Relaxed structures: Zn2SSe

One point defect at a time was put into strained Zn2SSe: Zn vacancy (next to 3 S and 1 Se); Cu interstitial. The perfect cell has 36 atoms. Its lattice was held, and the atoms relaxed.

A neutral Zn vacancy (next to 3 S and 1 Se) in Zn2SSe (P3m1), under +1% of biaxial strain in the (0001) plane, 36-atom cell, relaxed in PBE (VASP):
{"group": "R3m", "cell": {"a": 11.947, "c": 19.371}, "sites": [["S", "9b", 0.2194, 0.4388, 0.6814], ["S", "9b", 0.222, 0.111, 0.6814], ["S", "9b", 0.2221, 0.4441, 0.0151], ["Se", "3a", 0, 0, 0.172], ["Se", "3a", 0, 0, 0.5136], ["Se", "3a", 0, 0, 0.848], ["Se", "18c", 0.0016, 0.334, 0.8467], ["Zn", "3a", 0, 0, 0.3841], ["Zn", "3a", 0, 0, 0.7182], ["Zn", "9b", 0.2128, 0.1064, 0.2266], ["Zn", "9b", 0.2213, 0.4426, 0.5636], ["Zn", "9b", 0.2218, 0.4436, 0.2265], ["Zn", "18c", 0.0043, 0.3343, 0.7164]]}

A neutral Cu interstitial in Zn2SSe (P3m1), under +1% of biaxial strain in the (0001) plane, 36-atom cell, relaxed in PBE (VASP) (doubtful):
{"group": "R3m", "cell": {"a": 11.947, "c": 19.371}, "sites": [["Cu", "3a", 0, 0, 0.2743], ["S", "9b", 0.1102, 0.5551, 0.124], ["S", "9b", 0.1107, 0.5553, 0.4574], ["S", "9b", 0.1109, 0.2218, 0.1257], ["Se", "9b", 0.217, 0.434, 0.9572], ["Se", "9b", 0.2206, 0.1103, 0.6219], ["Se", "9b", 0.2217, 0.4434, 0.6229], ["Zn", "9b", 0.1047, 0.2095, 0.0055], ["Zn", "9b", 0.105, 0.5525, 0.0028], ["Zn", "9b", 0.1107, 0.2214, 0.669], ["Zn", "9b", 0.2208, 0.1104, 0.827], ["Zn", "9b", 0.2213, 0.1107, 0.4927], ["Zn", "9b", 0.2219, 0.1109, 0.1614]]}
